Relaxed structures: Mg3In2O6

In Mg3In2O6, every In atom was replaced by Al or Ga. Each began in the structure of Mg3In2O6, and the atoms and the lattice relaxed within its symmetry.

Mg3In2O6 (R3m), relaxed in PBEsol+D3(BJ) (VASP):
{"group": "R3m", "cell": {"a": 3.416, "c": 40.902}, "sites": [["In", "3a", 0, 0, 0.0017], ["In", "3a", 0, 0, 0.8625], ["Mg", "3a", 0, 0, 0.1327], ["Mg", "3a", 0, 0, 0.2619], ["Mg", "3a", 0, 0, 0.7403], ["O", "3a", 0, 0, 0.0849], ["O", "3a", 0, 0, 0.1914], ["O", "3a", 0, 0, 0.3088], ["O", "3a", 0, 0, 0.6922], ["O", "3a", 0, 0, 0.8091], ["O", "3a", 0, 0, 0.9146]]}

Mg3In2O6 (R3m), relaxed in r2SCAN+D3(BJ)-ATM (our DFT code):
{"group": "R3m", "cell": {"a": 3.421, "c": 41.181}, "sites": [["In", "3a", 0, 0, 0.1374], ["In", "3a", 0, 0, 0.9988], ["Mg", "3a", 0, 0, 0.2602], ["Mg", "3a", 0, 0, 0.7382], ["Mg", "3a", 0, 0, 0.8675], ["O", "3a", 0, 0, 0.0855], ["O", "3a", 0, 0, 0.1904], ["O", "3a", 0, 0, 0.3081], ["O", "3a", 0, 0, 0.6914], ["O", "3a", 0, 0, 0.8074], ["O", "3a", 0, 0, 0.9151]]}

Mg3Al2O6 (R3m), relaxed in r2SCAN+D3(BJ)-ATM (our DFT code):
{"group": "R3m", "cell": {"a": 3.13, "c": 40.289}, "sites": [["Al", "3a", 0, 0, 0.864], ["Al", "3a", 0, 0, 0.9979], ["Mg", "3a", 0, 0, 0.1349], ["Mg", "3a", 0, 0, 0.2597], ["Mg", "3a", 0, 0, 0.7361], ["O", "3a", 0, 0, 0.0863], ["O", "3a", 0, 0, 0.1973], ["O", "3a", 0, 0, 0.3086], ["O", "3a", 0, 0, 0.6873], ["O", "3a", 0, 0, 0.8173], ["O", "3a", 0, 0, 0.9107]]}

Mg3Ga2O6 (R3m), relaxed in PBEsol+D3(BJ) (VASP):
{"group": "R3m", "cell": {"a": 3.208, "c": 40.399}, "sites": [["Ga", "3a", 0, 0, 0.8637], ["Ga", "3a", 0, 0, 0.9986], ["Mg", "3a", 0, 0, 0.1343], ["Mg", "3a", 0, 0, 0.26], ["Mg", "3a", 0, 0, 0.7371], ["O", "3a", 0, 0, 0.0859], ["O", "3a", 0, 0, 0.1967], ["O", "3a", 0, 0, 0.3084], ["O", "3a", 0, 0, 0.6885], ["O", "3a", 0, 0, 0.815], ["O", "3a", 0, 0, 0.9121]]}

Mg3Ga2O6 (R3m), relaxed in r2SCAN+D3(BJ)-ATM (our DFT code):
{"group": "R3m", "cell": {"a": 3.209, "c": 40.569}, "sites": [["Ga", "3a", 0, 0, 0.0015], ["Ga", "3a", 0, 0, 0.1363], ["Mg", "3a", 0, 0, 0.2631], ["Mg", "3a", 0, 0, 0.74], ["Mg", "3a", 0, 0, 0.8657], ["O", "3a", 0, 0, 0.088], ["O", "3a", 0, 0, 0.1848], ["O", "3a", 0, 0, 0.3116], ["O", "3a", 0, 0, 0.6917], ["O", "3a", 0, 0, 0.8032], ["O", "3a", 0, 0, 0.9141]]}

Mg3Ga2O6 (R3m), held on the lattice of Mg3In2O6, relaxed in r2SCAN (our DFT code):
{"group": "R3m", "cell": {"a": 3.428, "c": 41.323}, "sites": [["Ga", "3a", 0, 0, 0.8637], ["Ga", "3a", 0, 0, 0.998], ["Mg", "3a", 0, 0, 0.1362], ["Mg", "3a", 0, 0, 0.2583], ["Mg", "3a", 0, 0, 0.7377], ["O", "3a", 0, 0, 0.0866], ["O", "3a", 0, 0, 0.1967], ["O", "3a", 0, 0, 0.308], ["O", "3a", 0, 0, 0.6877], ["O", "3a", 0, 0, 0.816], ["O", "3a", 0, 0, 0.9111]]}

Mg3Ga2O6 (R3m), held on the lattice of Mg3In2O6, relaxed in r2SCAN+D3(BJ)-ATM (our DFT code):
{"group": "R3m", "cell": {"a": 3.421, "c": 41.181}, "sites": [["Ga", "3a", 0, 0, 0.8637], ["Ga", "3a", 0, 0, 0.9981], ["Mg", "3a", 0, 0, 0.1362], ["Mg", "3a", 0, 0, 0.2583], ["Mg", "3a", 0, 0, 0.7377], ["O", "3a", 0, 0, 0.0866], ["O", "3a", 0, 0, 0.1967], ["O", "3a", 0, 0, 0.308], ["O", "3a", 0, 0, 0.6877], ["O", "3a", 0, 0, 0.8159], ["O", "3a", 0, 0, 0.9112]]}
